CrMoAs4 (P-3m1)

This crystal was modelled from CrN2 (P63/mmc) by replacing N by As, then making a 2 + 2 superlattice of Cr and Mo (0001) planes.

The geometry is from r2SCAN (VASP, 450 eV cutoff) under symmetry constraints. Single-point runs followed with TASK (VASP). Values from PBEsol (VASP) and the machine-learned potential MACE-MPA-0 follow a separate relaxation.

Computing times, on virtual CPUs of a shared Intel Xeon server
Method | k-points | One run
r2SCAN (VASP) | 9×9×1 | not given
PBEsol (VASP) | 9×9×1 | not given
TASK (VASP) | 9×9×1 | not given
LAK (VASP) | 9×9×1 | not given
HSE06 (VASP) | 5×5×1 | not given
sX-LDA (VASP) | 5×5×1 | not given
MACE-MPA-0 | n/a | under 1 s on 1 CPU
PBEsol+DMFT (w2dynamics) | 12×12×2 | 17 min on 8 CPUs
One run is the wall time to compute the 12-atom cell from scratch, at fixed geometry with those k-points, plus any analysis of its bands, orbitals and charges, which differs between methods. DMFT's k-points and times are for primitive cells, which can have fewer atoms, and one run covers its bands and all the iterations of its loop.

The properties listed below are for a state with no moment on Cr. Optical values are for the mean permittivity over polarisations, from direct transitions, broadened by 0.1 eV or more, and lack excitons, local fields and phonons. They have a k-mesh of their own (14×14×2), which can leave them a few per cent off. Free electrons have Gaussian fillings of 0.2 eV here, and an assumed damping of 0.1 eV. In tests on known metals, the reflectance of orange or red light was typically 5 points off, but up to 30 in coloured ones such as copper and gold. In tests on known crystals, the index and extinction at 193 nm were typically 0.1 off, and at times 0.6. TASK is a meta-GGA for band gaps, whose exchange depends strongly on the kinetic energy density, with LDA correlation.

The crystal is trigonal (P-3m1). Its primitive cell in fractional coordinates:
a, b, c = 3.427, 3.427, 21.446 Å; α, β, γ = 90°, 90°, 120°
As 0 0 0.0501
As 0 0 0.563
As 0 0 0.4499
As 0 0 0.937
As 0 0 0.3063
As 0 0 0.8068
As 0 0 0.1937
As 0 0 0.6932
Mo 0.3333 0.6667 0.1221
Mo 0.6667 0.3333 0.3779
Cr 0.3333 0.6667 0.6279
Cr 0.6667 0.3333 0.8721

Cr has 6 As at 2.42 Å; Mo has 6 As at 2.50 to 2.51 Å.

Property | r2SCAN | PBEsol | MACE-MPA-0 | TASK
Formation energy (eV/atom) | −0.073 | −0.099 | −0.080 | n/a
Volume per atom (Å³) | 18.18 | 17.65 | 17.69 | n/a
Reflectance at 589 nm (%) | 46.9 | 47.9 | n/a | 45.4
Refractive index at 589 nm | 4.42 | 4.59 | n/a | 4.49
Extinction coefficient at 193 nm | 2.46 | 2.57 | n/a | 2.68
Bulk modulus (GPa) | n/a | 112 | 94 | n/a
Shear modulus (GPa) | n/a | 49 | 27 | n/a
Debye temperature from elasticity (K) | n/a | 339 | 252 | n/a

It has no band gap in r2SCAN. Dynamical mean-field theory (PBEsol+DMFT in w2dynamics; U = 4.5 eV and J = 0.7 eV on Cr d; U = 3.2 eV and J = 0.53 eV on Mo d; a static U of 2 eV on As p) describes the paramagnet at 600 K. Such results depend on U and J, and some true Mott insulators stay metals. The paramagnet is a Fermi liquid. It has a mass enhancement of 1.3 and no large unscreened d moment.

At 0 K, PBEsol finds no imaginary vibration at the zone centre.